Relaxed structures: GeSiO4

In GeSiO4, one Si atom in 5 was replaced by B or Ga. All runs used one cell of 30 atoms, in which the atoms and the lattice relaxed.

B substituting for Si in GeSiO4 (I-4), 1 in 5, spin-polarized, relaxed in PBE (VASP):
{"group": "I-4", "cell": {"a": 11.086, "c": 7.452}, "sites": [["B", "2b", 0, 0, 0.5], ["Ge", "2c", 0, 0.5, 0.25], ["Ge", "8g", 0.0955, 0.8093, 0.7414], ["O", "8g", 0.0111, 0.1061, 0.6165], ["O", "8g", 0.0126, 0.6998, 0.8599], ["O", "8g", 0.0802, 0.6031, 0.3821], ["O", "8g", 0.0931, 0.1738, 0.1146], ["O", "8g", 0.2035, 0.7329, 0.6112], ["Si", "8g", 0.1035, 0.2974, 0.9955]]}

Ga substituting for Si in GeSiO4 (I-4), 1 in 5, spin-polarized, relaxed in PBE (VASP):
{"group": "I-4", "cell": {"a": 11.318, "c": 7.672}, "sites": [["Ga", "2d", 0, 0.5, 0.75], ["Ge", "2b", 0, 0, 0.5], ["Ge", "8g", 0.0989, 0.7066, 0.0123], ["O", "8g", 0.0101, 0.3703, 0.8949], ["O", "8g", 0.026, 0.8082, 0.1487], ["O", "8g", 0.0759, 0.8946, 0.6256], ["O", "8g", 0.1042, 0.3169, 0.3687], ["O", "8g", 0.1958, 0.7849, 0.8754], ["Si", "8g", 0.1002, 0.1952, 0.2538]]}
